Trigonal TiNbNi4Al2 from first principles

This crystal was built from TiNbRu4Al2 (R-3m; itself made from NbRu2Al by substitution) by replacing Ru by Ni.

The geometry is from PBE (420 eV cutoff) under symmetry constraints. Values from the machine-learned potential PET-OMat-S follow a separate relaxation.

Computing times, on virtual CPUs of a shared Intel Xeon (Granite Rapids) server
Method | k-points | One run
PBE | 11×11×11 | 3.1 min on 1 CPU
r2SCAN | 11×11×11 | 2.9 min on 1 CPU
PET-OMat-S | n/a | under 1 s on 1 CPU
One run is the wall time to compute the 8-atom cell from scratch, at fixed geometry with those k-points, plus any analysis of its bands, orbitals and charges, which differs between methods.

The density of states is a broadened average over interpolated bands, and can be 20% or more from the value at the Fermi level itself. The properties listed below are for a state with no moment on Ni.

data_TiNbNi4Al2
_symmetry_space_group_name_H-M 'R-3m'
_symmetry_Int_Tables_number 166
_cell_length_a 4.195
_cell_length_b 4.195
_cell_length_c 20.714
_cell_angle_alpha 90
_cell_angle_beta 90
_cell_angle_gamma 120
loop_
_atom_site_label
_atom_site_fract_x
_atom_site_fract_y
_atom_site_fract_z
Al1 0 0 0.2493
Ti1 0 0 0.5
Nb1 0 0 0
Ni1 0 0 0.378
Ni2 0 0 0.1249

At 0 K, PET-OMat-S finds no imaginary vibration in a supercell of 32 atoms.

Property | Method and value
Formation energy (eV/atom) | PBE gives −0.534, PET-OMat-S gives −0.532
Volume per atom (Å³) | PBE gives 13.16, PET-OMat-S gives 13.10
Bulk modulus (GPa) | PET-OMat-S gives 172
Density of states at E_F (states/eV per atom) | PBE gives 0.84

It has no band gap in PBE.